Relaxed structures: InGa7N8

In InGa7N8, one N atom in 16 (site 7 of 8) was replaced by C or O. All runs used one cell of 32 atoms, in which the atoms and the lattice relaxed.

InGa7N8 (Pm), relaxed in r2SCAN+D3(BJ):
{"group": "Pm", "cell": {"a": 5.581, "b": 3.214, "c": 10.491, "beta": 90.04}, "sites": [["Ga", "1a", 0.1696, 0, 0.7535], ["Ga", "1a", 0.17, 0, 0.2474], ["Ga", "1a", 0.8351, 0, 0.0001], ["Ga", "1b", 0.3319, 0.5, 0], ["Ga", "1b", 0.3346, 0.5, 0.5025], ["Ga", "1b", 0.6635, 0.5, 0.7573], ["Ga", "1b", 0.6635, 0.5, 0.2424], ["In", "1a", 0.8326, 0, 0.4988], ["N", "1a", 0.1683, 0, 0.0613], ["N", "1a", 0.1858, 0, 0.5675], ["N", "1a", 0.833, 0, 0.2958], ["N", "1a", 0.8358, 0, 0.8135], ["N", "1b", 0.3311, 0.5, 0.8155], ["N", "1b", 0.3345, 0.5, 0.3125], ["N", "1b", 0.6455, 0.5, 0.5747], ["N", "1b", 0.665, 0.5, 0.0572]]}

C substituting for N (site 7 of 8) in InGa7N8 (Pm), 1 in 16, relaxed in r2SCAN:
32
Lattice="0 -6.4512 0 -5.5976 3.2256 -0.0005 -0.0009 3.2256 -10.5875" pbc="T T T"
N -1.877 -0.003 -9.98
N -1.877 3.228 -9.98
C -4.654 1.613 -9.915
N -4.654 4.838 -9.937
Ga -1.889 -0.006 -8.019
Ga -4.64 1.613 -7.96
Ga -1.889 3.231 -8.019
Ga -4.642 4.838 -7.965
N -0.938 1.613 -7.459
N -0.949 -1.613 -7.429
N -3.721 -0.011 -7.247
N -3.721 3.237 -7.247
In -0.938 -1.613 -5.307
Ga -3.723 -0.005 -5.26
In -0.936 1.613 -5.317
Ga -3.723 3.231 -5.26
N -4.563 -1.613 -4.564
N -4.559 1.613 -4.58
N -1.979 -3.227 -4.502
N -1.979 0.002 -4.502
Ga -1.882 -3.225 -2.584
Ga -4.65 -1.613 -2.606
Ga -1.882 -0.001 -2.584
Ga -4.651 1.613 -2.626
N -0.934 -4.838 -1.99
N -3.739 -3.237 -1.97
N -0.921 -1.613 -1.971
N -3.739 0.011 -1.97
Ga -0.918 -4.838 -0.025
Ga -3.74 -3.227 -0.024
Ga -0.924 -1.613 0.001
Ga -3.74 0.002 -0.024

C substituting for N (site 7 of 8) in InGa7N8 (Pm), 1 in 16, relaxed in PBEsol:
32
Lattice="0 -6.447 0 -5.5924 3.2235 -0.0011 -0.002 3.2235 -10.5862" pbc="T T T"
Ga -0.925 1.612 -10.584
N -1.877 -0.003 -9.978
N -1.877 3.227 -9.978
C -4.651 1.612 -9.915
N -4.651 4.835 -9.936
Ga -1.889 -0.006 -8.017
Ga -4.636 1.612 -7.962
Ga -1.889 3.229 -8.017
Ga -4.638 4.835 -7.965
N -0.938 1.612 -7.455
N -0.949 -1.612 -7.427
N -3.719 -0.011 -7.247
N -3.719 3.235 -7.247
In -0.937 -1.612 -5.309
Ga -3.721 -0.005 -5.263
In -0.934 1.612 -5.318
Ga -3.721 3.229 -5.263
N -4.56 -1.612 -4.564
N -4.556 1.612 -4.581
N -1.976 -3.225 -4.502
N -1.976 0.002 -4.502
Ga -1.88 -3.223 -2.583
Ga -4.647 -1.612 -2.606
Ga -1.88 -0.001 -2.583
Ga -4.647 1.612 -2.627
N -0.933 -4.835 -1.988
N -3.736 -3.235 -1.97
N -0.92 -1.612 -1.97
N -3.736 0.011 -1.97
Ga -0.916 -4.835 -0.023
Ga -3.739 -3.224 -0.023
Ga -3.739 0 -0.023

C substituting for N (site 7 of 8) in InGa7N8 (Pm), 1 in 16, relaxed in r2SCAN+D3(BJ):
32
Lattice="0 -6.4318 0 -5.5809 3.2159 -0.0005 -0.0009 3.2159 -10.5563" pbc="T T T"
Ga -0.922 1.608 -10.555
N -1.872 -0.003 -9.951
N -1.872 3.219 -9.951
C -4.64 1.608 -9.886
N -4.64 4.824 -9.908
Ga -1.884 -0.006 -7.996
Ga -1.884 3.222 -7.996
Ga -4.626 1.608 -7.936
Ga -4.628 4.824 -7.942
N -0.946 -1.608 -7.409
N -0.935 1.608 -7.438
N -3.71 -0.011 -7.226
N -3.71 3.227 -7.226
In -0.935 -1.608 -5.293
In -0.932 1.608 -5.303
Ga -3.712 -0.005 -5.245
Ga -3.712 3.221 -5.245
N -4.549 -1.608 -4.551
N -4.545 1.608 -4.566
N -1.974 -3.218 -4.488
N -1.974 0.002 -4.488
Ga -1.876 -3.215 -2.575
Ga -4.637 -1.608 -2.598
Ga -1.876 -0.001 -2.575
Ga -4.637 1.608 -2.617
N -0.931 -4.824 -1.984
N -3.728 -3.227 -1.964
N -0.918 -1.608 -1.965
N -3.728 0.011 -1.964
Ga -0.915 -4.824 -0.024
Ga -3.73 -3.217 -0.023
Ga -3.73 0.001 -0.023

O substituting for N (site 7 of 8) in InGa7N8 (Pm), 1 in 16, relaxed in r2SCAN:
32
Lattice="0 -6.4694 0 -5.6175 3.2347 -0.0012 -0.0023 3.2347 -10.5777" pbc="T T T"
N -1.885 0.006 -9.971
N -1.885 3.229 -9.971
O -4.67 1.617 -9.926
N -4.683 4.852 -9.926
Ga -1.884 0.005 -8.007
Ga -1.884 3.23 -8.007
Ga -4.668 4.852 -7.951
Ga -4.653 1.617 -7.88
N -0.929 -1.617 -7.472
N -0.937 1.617 -7.454
N -3.733 -0.005 -7.276
N -3.733 3.24 -7.276
In -0.946 -1.617 -5.308
Ga -3.739 -0.004 -5.25
In -0.94 1.617 -5.305
Ga -3.739 3.239 -5.25
N -4.577 -1.617 -4.562
N -4.577 1.617 -4.577
N -1.992 -3.235 -4.499
N -1.992 0.001 -4.499
Ga -1.89 -3.229 -2.584
Ga -4.668 -1.617 -2.61
Ga -1.89 -0.005 -2.584
Ga -4.672 1.617 -2.623
N -0.927 -4.852 -1.969
N -0.925 -1.617 -1.976
N -3.761 -3.234 -1.946
N -3.761 -0.001 -1.946
Ga -0.986 -4.852 -0.024
Ga -3.729 -3.283 -0.02
Ga -0.929 -1.617 -0.017
Ga -3.729 0.048 -0.02

O substituting for N (site 7 of 8) in InGa7N8 (Pm), 1 in 16, relaxed in PBEsol:
32
Lattice="0 -6.4666 0 -5.6138 3.2333 -0.0016 -0.003 3.2333 -10.5753" pbc="T T T"
N -1.884 0.007 -9.967
N -1.884 3.227 -9.967
O -4.669 1.617 -9.921
N -4.682 4.85 -9.922
Ga -1.885 0.004 -8.003
Ga -1.885 3.229 -8.003
Ga -4.65 1.617 -7.877
Ga -4.665 4.85 -7.949
N -0.93 -1.617 -7.466
N -0.938 1.617 -7.448
N -3.731 -0.006 -7.272
N -3.731 3.24 -7.272
In -0.945 -1.617 -5.308
Ga -3.738 -0.005 -5.253
In -0.939 1.617 -5.304
Ga -3.738 3.238 -5.253
N -4.575 -1.617 -4.563
N -4.575 1.617 -4.579
N -1.989 -3.234 -4.5
N -1.989 0.001 -4.5
Ga -1.888 -3.228 -2.583
Ga -4.666 -1.617 -2.611
Ga -1.888 -0.005 -2.583
Ga -4.669 1.617 -2.624
N -0.926 -4.85 -1.97
N -0.924 -1.617 -1.975
N -3.758 -3.233 -1.949
N -3.758 -0.001 -1.949
Ga -0.986 -4.85 -0.024
Ga -3.727 -3.282 -0.021
Ga -0.928 -1.617 -0.016
Ga -3.727 0.048 -0.021

O substituting for N (site 7 of 8) in InGa7N8 (Pm), 1 in 16, relaxed in r2SCAN+D3(BJ):
32
Lattice="0 -6.4498 0 -5.6006 3.2249 -0.0014 -0.0026 3.2249 -10.547" pbc="T T T"
N -1.88 0.006 -9.942
O -4.657 1.612 -9.896
N -1.88 3.219 -9.942
N -4.669 4.837 -9.896
Ga -1.879 0.005 -7.984
Ga -1.879 3.22 -7.984
Ga -4.638 1.612 -7.858
Ga -4.653 4.837 -7.928
N -0.926 -1.612 -7.453
N -0.935 1.612 -7.433
N -3.722 -0.005 -7.254
N -3.722 3.23 -7.254
In -0.944 -1.612 -5.295
In -0.937 1.612 -5.29
Ga -3.729 -0.004 -5.236
Ga -3.729 3.229 -5.236
N -4.563 1.612 -4.565
N -1.986 -3.226 -4.485
N -4.563 -1.612 -4.549
N -1.986 0.001 -4.485
Ga -1.885 -3.22 -2.575
Ga -4.655 -1.612 -2.603
Ga -1.885 -0.005 -2.575
Ga -4.658 1.612 -2.616
N -0.923 -4.837 -1.962
N -0.922 -1.612 -1.97
N -3.75 -3.224 -1.94
N -3.75 -0.001 -1.94
Ga -0.982 -4.837 -0.023
Ga -3.719 -3.272 -0.02
Ga -0.926 -1.612 -0.016
Ga -3.719 0.047 -0.02
